Relaxed structures from a DFT study of P on O's site in ZnInGaO4 (R3m); ordered model, (3 Ga + 1 Zn)-coordinated O site, P relaxed off the site

They can include metastable forms, forms that only their symmetry keeps from distorting, and reference structures, such as a clean host or a free molecule. Many lattices were held, and may come from another functional.

A supercell with the defect (9 Ga, 9 In, 35 O, 1 P and 9 Zn atoms, charge +1), relaxed in r2SCAN:
63
Lattice="-4.9757 -8.6182 0 -9.9514 0 0 3.3171 -3.8303 -8.603" pbc="T T T"
Zn -6.631 -9.595 -8.582
Zn -8.279 -6.683 -8.598
Zn -1.592 -6.709 -8.59
Zn -3.253 -9.681 -8.541
O -4.804 -4.851 -8.514
O -8.317 -10.544 -8.053
O -3.251 -7.718 -8.107
O 0.034 -7.698 -8.069
O -1.559 -4.794 -8.068
O -4.967 -10.562 -8.023
O -1.593 -10.64 -8.002
O -6.637 -7.674 -8.028
O 1.77 -4.765 -7.996
Ga -4.598 -4.972 -6.717
O -4.859 -6.76 -6.171
Ga -8.293 -10.561 -6.097
Ga -4.958 -10.555 -6.059
O -6.634 -9.59 -6.091
O -3.268 -9.611 -6.107
Ga -9.931 -7.676 -6.077
Ga -6.617 -7.657 -6.084
Ga -3.249 -7.726 -6.081
O -8.307 -6.75 -6.111
O -1.633 -6.717 -6.117
Ga -1.564 -4.81 -6.077
O -3.195 -3.888 -6.141
O 0.057 -3.865 -6.05
Ga -11.542 -10.505 -5.982
O -9.923 -9.55 -6.048
Ga -8.295 -4.877 -5.967
P -6.196 -4.1 -5.593
O -6.641 -7.612 -4.157
O -5.448 -4.534 -4.176
O -9.954 -7.626 -4.122
O -3.35 -7.629 -4.133
O -1.72 -4.773 -4.117
O -3.342 -1.951 -4.148
O -0.011 -1.903 -4.129
O -8.369 -4.804 -3.975
O -6.694 -1.873 -3.984
In -6.651 -9.565 -3.109
In -9.962 -9.547 -3.081
In -11.638 -6.669 -3.085
In -5.035 -6.692 -3.088
In -13.301 -9.531 -3.007
In -8.335 -6.697 -2.986
In -10.027 -3.828 -3.041
In -3.338 -3.771 -3.015
In -6.761 -3.772 -2.681
O -3.445 -5.683 -2.063
O -8.279 -8.627 -1.999
O -5.023 -8.586 -2.039
O -11.593 -8.535 -2.049
O -8.454 -2.837 -1.951
O -4.968 -2.84 -1.957
O -1.69 -2.829 -1.972
O -6.629 -5.784 -1.919
O -10.026 -5.744 -1.936
Zn -11.374 -8.534 -0.155
Zn -4.924 -8.65 -0.11
Zn -3.333 -5.761 -0.046
Zn -8.284 -3.066 -0.047
Zn -3.204 -0.018 -0.017

A supercell with the defect (25 Ga, 25 In, 99 O, 1 P and 25 Zn atoms, charge +1), relaxed in r2SCAN:
175
Lattice="-8.2929 -4.7879 8.603 0 9.5758 8.603 -8.2929 4.7879 -8.603" pbc="T T T"
Ga -9.988 3.765 -5.97
Ga -8.254 6.769 -5.971
P -7.875 4.547 -5.583
O -7.137 4.121 -4.164
O -10.038 3.853 -3.955
O -8.355 6.767 -3.956
In -13.285 1.929 -3.092
In -8.313 10.541 -3.091
In -9.985 1.928 -3.004
In -6.677 1.9 -3.033
In -3.322 1.918 -3.044
In -11.684 4.802 -2.99
In -4.984 4.833 -3.034
In -10 7.718 -2.99
In -6.662 7.684 -3.004
In -8.436 4.871 -2.634
O -5.077 2.932 -2.056
O -8.291 2.848 -1.916
O -11.673 2.855 -1.939
O -6.612 5.757 -1.917
O -8.309 8.682 -1.939
O -10.104 5.834 -1.844
Zn -3.27 -0.004 0.016
Zn -1.632 2.835 0.015
Zn -11.635 2.859 0.018
Zn -4.972 2.871 -0.022
Zn -8.293 8.648 0.018
Zn -8.293 2.841 0.066
Zn -10.007 5.778 0.123
Zn -6.607 5.762 0.066
O -8.303 4.794 0.526
O -13.297 1.858 0.567
O -9.973 1.892 0.562
O -6.608 1.91 0.558
O -3.322 1.918 0.566
O -11.656 4.764 0.578
O -4.958 4.769 0.558
O -9.953 7.714 0.578
O -6.625 7.691 0.562
O -8.257 10.588 0.568
Ga -11.521 -0.991 2.53
Ga -8.267 -0.963 2.524
Ga -4.975 -0.955 2.529
O -13.169 -0.091 2.505
O -9.916 -0.009 2.517
O -6.627 0.003 2.503
O -3.308 -0.018 2.529
Ga -13.294 1.86 2.524
Ga -9.963 1.906 2.532
Ga -6.626 1.916 2.534
O -11.639 2.839 2.514
O -14.905 2.908 2.517
O -8.298 2.873 2.476
O -4.966 2.868 2.533
O -1.639 2.875 2.529
Ga -14.927 4.802 2.52
Ga -11.63 4.766 2.528
Ga -8.299 4.792 2.521
Ga -4.972 4.781 2.534
Ga -1.66 4.787 2.529
O -3.316 5.738 2.504
O -13.275 5.75 2.521
O -9.963 5.753 2.468
O -6.637 5.751 2.476
Ga -3.299 7.642 2.524
Ga -13.273 7.664 2.508
Ga -9.942 7.69 2.528
Ga -6.632 7.676 2.532
O -11.617 8.622 2.521
O -4.95 8.593 2.517
O -8.278 8.661 2.515
Ga -11.622 10.527 2.52
Ga -4.902 10.474 2.53
Ga -8.258 10.584 2.525
O -9.97 11.455 2.517
O -6.505 11.452 2.504
Ga -3.302 1.907 2.552
O -11.623 -0.959 4.502
O -8.302 -0.959 4.482
O -5.009 -0.943 4.485
O -13.309 1.875 4.473
O -9.958 1.909 4.477
O -6.658 1.917 4.479
O -3.329 1.922 4.504
O -14.941 4.769 4.469
O -11.594 4.769 4.461
O -8.299 4.792 4.464
O -4.989 4.808 4.479
O -1.688 4.81 4.485
O -13.268 7.661 4.45
O -9.926 7.656 4.461
O -6.632 7.67 4.477
O -3.32 7.67 4.482
O -4.981 10.546 4.502
O -11.6 10.555 4.469
O -8.278 10.589 4.473
In -8.301 -2.87 5.533
In -11.612 2.865 5.54
In -5 2.887 5.541
In -13.26 5.735 5.481
In -14.922 8.616 5.528
In -11.596 8.617 5.48
In -8.287 8.624 5.54
In -1.665 8.625 5.533
In -9.957 -0.006 5.571
In -6.664 -0.001 5.57
In -8.303 2.875 5.556
In -9.946 5.743 5.554
In -6.642 5.754 5.556
In -3.331 5.772 5.57
In -4.973 8.627 5.571
O -14.919 6.665 6.51
O -13.231 9.588 6.509
O -9.964 -1.926 6.636
O -6.656 -1.928 6.627
O -11.616 0.965 6.621
O -8.315 0.962 6.621
O -5.031 0.981 6.63
O -13.263 3.825 6.594
O -9.96 3.83 6.607
O -6.652 3.841 6.611
O -3.364 3.867 6.63
O -11.613 6.705 6.57
O -8.297 6.711 6.607
O -4.99 6.721 6.621
O -1.658 6.729 6.627
O -9.943 9.574 6.595
O -6.643 9.577 6.622
O -3.314 9.593 6.636
Zn -14.878 6.506 8.415
Zn -13.071 9.633 8.415
Zn -11.573 6.682 8.538
Zn -6.657 -1.941 8.601
Zn -11.591 0.939 8.598
Zn -8.298 0.949 8.592
Zn -5.001 0.957 8.597
Zn -13.234 3.796 8.569
Zn -9.941 3.819 8.58
Zn -6.634 3.831 8.583
Zn -3.329 3.853 8.596
Zn -8.277 6.701 8.58
Zn -4.971 6.712 8.592
Zn -1.647 6.736 8.601
Zn -9.904 9.563 8.569
Zn -6.607 9.569 8.598
O -14.785 8.538 8.687
O -8.288 2.863 9.148
O -13.215 5.714 9.129
O -9.93 5.733 9.141
O -6.623 5.746 9.148
O -11.556 8.588 9.129
O -8.285 -2.958 9.212
O -9.942 -0.029 9.159
O -6.648 -0.018 9.151
O -11.592 2.853 9.151
O -4.973 2.872 9.151
O -3.308 5.767 9.151
O -8.266 8.613 9.151
O -4.946 8.625 9.16
O -1.58 8.655 9.213
Ga -14.582 8.42 10.489
O -8.299 0.958 11.117
Ga -8.29 2.872 11.116
O -9.949 3.825 11.104
O -6.637 3.832 11.096
Ga -9.926 5.731 11.115
Ga -6.632 5.744 11.116
O -11.579 6.686 11.11
O -8.286 6.704 11.104
O -4.979 6.709 11.117
O -8.3 2.883 13.064
O -6.646 5.747 13.064
O -9.961 5.751 13.072
O -8.297 4.79 15.168
Zn -8.27 4.776 17.098

A supercell with the defect (9 Ga, 9 In, 35 O, 1 P and 9 Zn atoms, charge +1), relaxed in HSE06:
63
Lattice="-4.9688 -8.6062 0 -9.9376 0 0 3.3125 -3.825 -8.6122" pbc="T T T"
Zn -3.259 -9.652 -8.558
Zn -6.629 -9.576 -8.595
Zn -1.602 -6.693 -8.607
O -4.811 -4.838 -8.501
O -8.311 -10.524 -8.052
O -3.257 -7.697 -8.107
O 0.024 -7.678 -8.072
O -1.572 -4.781 -8.073
O -1.603 -10.615 -8.007
O -4.965 -10.541 -8.021
O -6.632 -7.657 -8.026
O 1.753 -4.756 -8.002
Ga -4.604 -4.958 -6.713
O -4.858 -6.74 -6.175
Ga -8.289 -10.54 -6.1
Ga -4.958 -10.535 -6.062
O -6.632 -9.571 -6.088
O -3.271 -9.583 -6.101
O -9.916 -9.528 -6.053
Ga -9.926 -7.659 -6.081
Ga -3.255 -7.703 -6.08
Ga -6.616 -7.641 -6.086
O -8.306 -6.737 -6.107
O -1.639 -6.701 -6.114
Ga -1.576 -4.797 -6.079
O -3.203 -3.881 -6.145
O 0.041 -3.857 -6.053
Ga -11.535 -10.473 -5.986
Ga -8.304 -4.87 -5.978
P -6.209 -4.083 -5.597
O -6.634 -7.596 -4.16
O -5.464 -4.517 -4.19
O -9.949 -7.612 -4.123
O -3.356 -7.606 -4.131
O -1.726 -4.759 -4.115
O -3.346 -1.943 -4.15
O -0.019 -1.896 -4.133
O -8.37 -4.793 -3.98
O -6.689 -1.859 -3.987
In -9.956 -9.527 -3.086
In -6.649 -9.546 -3.119
In -11.628 -6.654 -3.093
In -5.037 -6.682 -3.084
In -13.29 -9.512 -3.024
In -8.332 -6.681 -3
In -10.017 -3.818 -3.05
In -3.334 -3.755 -3.015
In -6.759 -3.76 -2.7
O -5.021 -8.574 -2.051
O -11.587 -8.516 -2.06
O -3.45 -5.665 -2.078
O -8.274 -8.606 -2.016
O -8.44 -2.828 -1.966
O -4.969 -2.833 -1.972
O -1.689 -2.818 -1.987
O -6.63 -5.766 -1.935
O -10.018 -5.731 -1.948
Zn -11.379 -8.52 -0.16
Zn -4.932 -8.63 -0.115
Zn -8.281 -3.047 -0.055
Zn -3.336 -5.747 -0.048
Zn -1.648 -2.846 -0.001
Zn -3.215 -0.012 -0.023

A supercell with the defect (9 Ga, 9 In, 35 O, 1 P and 9 Zn atoms, charge +1), relaxed in PBEsol:
63
Lattice="-4.9748 -8.6167 0 -9.9497 0 0 3.3166 -3.8296 -8.5971" pbc="T T T"
Zn -6.637 -9.587 -8.575
Zn -1.601 -6.7 -8.586
Zn 1.664 -6.677 -8.595
Zn -3.262 -9.668 -8.535
O -4.818 -4.839 -8.519
O -3.261 -7.706 -8.103
O 0.025 -7.69 -8.068
O -1.57 -4.785 -8.066
O -4.974 -10.554 -8.018
O -1.603 -10.629 -8
O -8.325 -10.534 -8.05
O -6.643 -7.665 -8.024
O 1.757 -4.76 -7.996
Ga -4.609 -4.961 -6.721
O -4.867 -6.746 -6.16
Ga -8.301 -10.552 -6.094
Ga -4.966 -10.547 -6.055
O -6.642 -9.582 -6.089
O -3.276 -9.6 -6.105
Ga -9.939 -7.668 -6.074
Ga -3.259 -7.714 -6.074
Ga -6.624 -7.648 -6.08
O -8.316 -6.743 -6.112
O -1.641 -6.709 -6.116
Ga -1.576 -4.802 -6.073
O -3.208 -3.882 -6.131
Ga -11.55 -10.493 -5.979
O -9.932 -9.541 -6.046
Ga -8.306 -4.872 -5.967
O 0.046 -3.86 -6.048
P -6.209 -4.092 -5.586
O -6.651 -7.605 -4.153
O -5.45 -4.533 -4.166
O -9.961 -7.618 -4.118
O -3.357 -7.621 -4.125
O -1.729 -4.766 -4.112
O -3.35 -1.942 -4.146
O -0.019 -1.897 -4.125
O -8.372 -4.795 -3.971
O -6.702 -1.873 -3.981
In -6.658 -9.557 -3.106
In -9.969 -9.54 -3.079
In -11.643 -6.662 -3.079
In -5.042 -6.684 -3.086
In -13.308 -9.523 -3.005
In -8.342 -6.689 -2.983
In -10.033 -3.822 -3.04
In -3.347 -3.765 -3.014
In -6.768 -3.766 -2.679
O -3.449 -5.677 -2.06
O -8.286 -8.62 -1.998
O -5.032 -8.578 -2.037
O -11.599 -8.53 -2.048
O -8.462 -2.828 -1.951
O -4.975 -2.832 -1.956
O -1.698 -2.823 -1.972
O -6.636 -5.778 -1.916
O -10.03 -5.736 -1.934
Zn -11.382 -8.525 -0.155
Zn -4.937 -8.64 -0.107
Zn -3.343 -5.753 -0.048
Zn -8.29 -3.056 -0.048
Zn -3.215 -0.01 -0.019
